Relaxed structures: Cu2Te

The crystal structure of Cu2Te was changed from C2/m to Cmcm, P21/m or P21/c. The composition was held, and the atoms and the lattice relaxed within each structure's symmetry.

Cu2Te (C2/m), relaxed in r2SCAN+D3(BJ) (our DFT code):
{"group": "C2/m", "cell": {"a": 7.785, "b": 3.878, "c": 7.409, "beta": 99.41}, "sites": [["Cu", "4i", 0.021, 0, 0.3339], ["Cu", "4i", 0.1587, 0.5, 0.5587], ["Te", "4i", 0.1938, 0.5, 0.2038]]}

Cu2Te (C2/m), relaxed in LDA (VASP):
{"group": "C2/m", "cell": {"a": 7.711, "b": 3.812, "c": 7.303, "beta": 99.14}, "sites": [["Cu", "4i", 0.0223, 0, 0.3345], ["Cu", "4i", 0.158, 0.5, 0.5585], ["Te", "4i", 0.1954, 0.5, 0.1996]]}

Cu2Te (C2/m), relaxed in vdW-DF3-opt2 (Quantum ESPRESSO):
{"group": "C2/m", "cell": {"a": 7.847, "b": 3.881, "c": 7.372, "beta": 99.5}, "sites": [["Cu", "4i", 0.0216, 0, 0.3335], ["Cu", "4i", 0.1581, 0.5, 0.5589], ["Te", "4i", 0.1936, 0.5, 0.195]]}

Cu2Te (C2/m), relaxed in r2SCAN+rVV10+SOC (our DFT code):
{"group": "C2/m", "cell": {"a": 7.81, "b": 3.877, "c": 7.526, "beta": 99.59}, "sites": [["Cu", "4i", 0.0214, 0, 0.337], ["Cu", "4i", 0.1586, 0.5, 0.5569], ["Te", "4i", 0.1943, 0.5, 0.2071]]}

Cu2Te (Cmcm), relaxed in r2SCAN+D3(BJ) (our DFT code):
{"group": "Cmcm", "cell": {"a": 4.079, "b": 14.21, "c": 3.962}, "sites": [["Cu", "4c", 0, 0.0499, 0.75], ["Cu", "4c", 0, 0.4447, 0.75], ["Te", "4c", 0, 0.162, 0.25]]}

Cu2Te (Cmcm), relaxed in rVV10 (our DFT code):
{"group": "Cmcm", "cell": {"a": 4.136, "b": 14.599, "c": 4.028}, "sites": [["Cu", "4c", 0, 0.0511, 0.75], ["Cu", "4c", 0, 0.4444, 0.75], ["Te", "4c", 0, 0.164, 0.25]]}

Cu2Te (Cmcm), relaxed in r2SCAN+rVV10+SOC (our DFT code):
{"group": "Cmcm", "cell": {"a": 4.093, "b": 14.375, "c": 3.971}, "sites": [["Cu", "4c", 0, 0.0491, 0.25], ["Cu", "4c", 0, 0.4454, 0.25], ["Te", "4c", 0, 0.1601, 0.75]]}

Cu2Te (Cmcm), relaxed in HSE06+D3(BJ) (our DFT code) (doubtful: it relaxed to a cell whose proportions differ from the given one's by over 8%):
{"group": "Cmcm", "cell": {"a": 4.2, "b": 13.071, "c": 4.031}, "sites": [["Cu", "4c", 0, 0.052, 0.25], ["Cu", "4c", 0, 0.4378, 0.25], ["Te", "4c", 0, 0.1684, 0.75]]}

Cu2Te (P4/nmm), relaxed in r2SCAN+D3(BJ) (our DFT code):
{"group": "P4/nmm", "origin": 2, "cell": {"a": 4.067, "c": 6.077}, "sites": [["Cu", "2b", 0.25, 0.75, 0.5], ["Cu", "2c", 0.25, 0.25, 0.2394], ["Te", "2c", 0.25, 0.25, 0.7923]]}

Cu2Te (P4/nmm), relaxed in rVV10 (our DFT code):
{"group": "P4/nmm", "origin": 2, "cell": {"a": 4.164, "c": 6.257}, "sites": [["Cu", "2b", 0.25, 0.75, 0.5], ["Cu", "2c", 0.25, 0.25, 0.2453], ["Te", "2c", 0.25, 0.25, 0.7956]]}

Cu2Te (P4/nmm), relaxed in vdW-DF3-opt2 (Quantum ESPRESSO):
{"group": "P4/nmm", "origin": 2, "cell": {"a": 4.068, "c": 6.19}, "sites": [["Cu", "2b", 0.25, 0.75, 0.5], ["Cu", "2c", 0.25, 0.25, 0.2441], ["Te", "2c", 0.25, 0.25, 0.7983]]}

Cu2Te (P4/nmm), relaxed in r2SCAN+rVV10+SOC (our DFT code):
{"group": "P4/nmm", "origin": 2, "cell": {"a": 4.083, "c": 6.097}, "sites": [["Cu", "2b", 0.25, 0.75, 0.5], ["Cu", "2c", 0.25, 0.25, 0.241], ["Te", "2c", 0.25, 0.25, 0.792]]}

Cu2Te (P4/nmm), relaxed in HSE06+D3(BJ) (our DFT code):
{"group": "P4/nmm", "origin": 2, "cell": {"a": 4.049, "c": 5.995}, "sites": [["Cu", "2b", 0.25, 0.75, 0.5], ["Cu", "2c", 0.25, 0.25, 0.2279], ["Te", "2c", 0.25, 0.25, 0.7893]]}

Cu2Te (P21/c), relaxed in r2SCAN+D3(BJ) (our DFT code):
{"group": "P2_1/c", "cell": {"a": 7.179, "b": 4.147, "c": 8.109, "beta": 121.02}, "sites": [["Cu", "4e", 0.0362, 0.5764, 0.6668], ["Cu", "4e", 0.3318, 0.1368, 0.8571], ["Te", "4e", 0.2753, 0.6477, 0.0367]]}

Cu2Te (P21/c), relaxed in rVV10 (our DFT code):
{"group": "P2_1/c", "cell": {"a": 7.347, "b": 4.364, "c": 8.075, "beta": 119.25}, "sites": [["Cu", "4e", 0.0377, 0.5305, 0.6736], ["Cu", "4e", 0.3387, 0.142, 0.8679], ["Te", "4e", 0.275, 0.6478, 0.0391]]}

Cu2Te (P21/c), relaxed in LDA (VASP):
{"group": "P2_1/c", "cell": {"a": 7.07, "b": 4.08, "c": 8.087, "beta": 121.46}, "sites": [["Cu", "4e", 0.0373, 0.5817, 0.6664], ["Cu", "4e", 0.3286, 0.1325, 0.8553], ["Te", "4e", 0.2777, 0.6433, 0.0389]]}

Cu2Te (P21/c), relaxed in vdW-DF3-opt2 (Quantum ESPRESSO):
{"group": "P2_1/c", "cell": {"a": 7.213, "b": 4.177, "c": 8.204, "beta": 121.28}, "sites": [["Cu", "4e", 0.037, 0.5727, 0.6672], ["Cu", "4e", 0.3297, 0.1364, 0.8577], ["Te", "4e", 0.278, 0.6437, 0.0403]]}

Cu2Te (P21/c), relaxed in HSE06+D3(BJ) (our DFT code):
{"group": "P2_1/c", "cell": {"a": 7.169, "b": 4.061, "c": 8.208, "beta": 122.84}, "sites": [["Cu", "4e", 0.029, 0.6194, 0.6563], ["Cu", "4e", 0.3286, 0.1358, 0.847], ["Te", "4e", 0.2747, 0.6478, 0.0332]]}
